Relaxed structures: La2Ni3ZnSi4

In La2Ni3ZnSi4, one Ni atom in 9 (5-fold site) was replaced by Mn, Fe or Co. All runs used one cell of 30 atoms, in which the atoms and the lattice relaxed.

La2Ni3ZnSi4 (C222), relaxed in r2SCAN:
{"group": "C222", "cell": {"a": 5.794, "b": 5.81, "c": 9.825}, "sites": [["La", "4k", 0.25, 0.25, 0.2555], ["Ni", "2a", 0, 0, 0], ["Ni", "4k", 0.25, 0.25, 0.6163], ["Si", "2c", 0, 0.5, 0.5], ["Si", "2d", 0, 0, 0.5], ["Si", "4k", 0.25, 0.25, 0.8615], ["Zn", "2b", 0, 0.5, 0]]}

La2Ni3ZnSi4 (C222), relaxed in PBEsol:
{"group": "C222", "cell": {"a": 5.754, "b": 5.768, "c": 9.718}, "sites": [["La", "4k", 0.25, 0.25, 0.2552], ["Ni", "2a", 0, 0, 0], ["Ni", "4k", 0.25, 0.25, 0.6171], ["Si", "2c", 0, 0.5, 0.5], ["Si", "2d", 0, 0, 0.5], ["Si", "4k", 0.25, 0.25, 0.8606], ["Zn", "2b", 0, 0.5, 0]]}

Mn substituting for Ni (5-fold site) in La2Ni3ZnSi4 (C222), 1 in 9, spin-polarized, relaxed in r2SCAN:
30
Lattice="4.1292 4.1243 0 -4.1529 8.2724 0 0 0 9.8191" pbc="T T T"
Zn 2.056 2.098 0.012
Ni 0.017 4.134 0.014
Ni 4.104 4.122 0.014
Zn -2.08 6.202 0.005
Zn 2.065 6.158 0.012
Ni -0.016 8.264 0.011
Si -2.051 4.118 1.342
Si -2.11 8.286 1.342
Si 2.061 4.128 1.402
La -0.038 6.228 2.433
La 0.006 10.301 2.433
La -0.004 2.066 2.531
Ni 2.061 4.128 3.809
Ni -2.072 8.259 3.77
Ni 2.04 8.27 3.77
Si -0.031 4.339 4.879
Si -2.08 6.202 4.909
Si 1.85 6.217 4.886
Si -0.016 8.264 4.911
Si -1.882 10.312 4.886
Si -0.001 12.19 4.879
Mn -0.004 2.066 5.89
Ni -0.079 6.26 6.118
Ni 0.047 10.269 6.118
La -2.077 4.136 7.336
La 2.061 4.128 7.293
La -2.084 8.268 7.336
Si -0.004 2.066 8.496
Si -0.015 6.212 8.494
Si -0.017 10.317 8.494

Mn substituting for Ni (5-fold site) in La2Ni3ZnSi4 (C222), 1 in 9, spin-polarized, relaxed in PBEsol:
30
Lattice="4.0875 4.0845 0 -4.1146 8.1961 0 0 0 9.7062" pbc="T T T"
Zn 2.017 2.069 0.009
Ni 0.005 4.082 0.009
Ni 4.074 4.096 0.009
Zn -2.062 6.145 0.007
Zn 2.062 6.109 0.009
Ni -0.018 8.187 0.015
Si -2.036 4.081 1.34
Si -2.088 8.208 1.34
Si 2.039 4.089 1.381
La -0.031 6.159 2.428
La -0.005 10.216 2.428
La -0.005 2.047 2.507
Ni 2.039 4.089 3.741
Ni -2.052 8.18 3.712
Ni 2.016 8.195 3.712
Si -0.026 4.225 4.84
Si 1.905 6.153 4.844
Si -1.941 10.222 4.844
Si -0.01 12.149 4.84
Si -2.062 6.145 4.855
Si -0.018 8.187 4.857
Mn -0.005 2.047 5.873
Ni -0.062 6.185 6.039
Ni 0.026 10.189 6.039
La -2.056 4.097 7.245
La 2.039 4.089 7.206
La -2.068 8.193 7.245
Si -0.005 2.047 8.326
Si -0.008 6.145 8.386
Si -0.028 10.229 8.386

Co substituting for Ni (5-fold site) in La2Ni3ZnSi4 (C222), 1 in 9, relaxed in r2SCAN:
30
Lattice="4.0985 4.0988 0 -4.1071 8.2062 0 0 0 9.8227" pbc="T T T"
Ni -0.015 4.1 0
Zn -2.055 6.154 0.003
Ni -4.095 8.208 0
Ni -0.006 8.203 0.004
Si 2.048 4.1 1.345
Si -2.053 8.204 1.364
Si 2.042 8.203 1.364
La -0.001 2.051 2.503
La 0.004 6.144 2.524
La -0.015 10.263 2.524
Ni 2.048 4.1 3.753
Ni -2.054 8.203 3.769
Ni 2.043 8.204 3.769
Si -0.007 0.036 4.922
Si 2.013 2.057 4.922
Si 0.005 4.065 4.922
Si 2.083 6.144 4.922
Si -2.055 6.154 4.912
Si -0.006 8.203 4.912
Ni -0.003 6.152 6.048
Ni -0.009 10.255 6.048
Co -0.001 2.051 6.071
La -2.05 4.1 7.306
La 2.048 4.1 7.315
La -2.06 8.207 7.306
Si -0.001 2.051 8.423
Si -0.001 6.152 8.464
Si -0.01 10.255 8.464
Zn 2.041 2.04 9.821
Zn 2.055 6.16 9.821

Co substituting for Ni (5-fold site) in La2Ni3ZnSi4 (C222), 1 in 9, relaxed in PBEsol:
30
Lattice="4.0693 4.0693 0 -4.0775 8.1469 0 0 0 9.7194" pbc="T T T"
Ni -0.013 4.071 0
Zn -2.04 6.109 0.003
Ni -4.067 8.148 0
Ni -0.006 8.144 0.004
Si 2.033 4.071 1.339
Si -2.038 8.145 1.358
Si 2.027 8.143 1.358
La -0.001 2.036 2.474
La 0.003 6.1 2.493
La -0.014 10.188 2.493
Ni 2.033 4.071 3.705
Ni -2.039 8.143 3.722
Ni 2.028 8.146 3.722
Si -0.007 0.031 4.869
Si 2.004 2.042 4.869
Si 0.004 4.042 4.869
Si -2.04 6.109 4.861
Si 2.063 6.1 4.869
Si -0.006 8.144 4.861
Co -0.001 2.036 6.009
Ni -0.002 6.107 5.996
Ni -0.009 10.182 5.996
La -2.035 4.07 7.232
La 2.033 4.071 7.239
La -2.045 8.148 7.232
Si -0.001 2.036 8.33
Si -0.002 6.108 8.367
Si -0.009 10.18 8.367
Zn 2.026 2.026 9.718
Zn 2.04 6.115 9.718
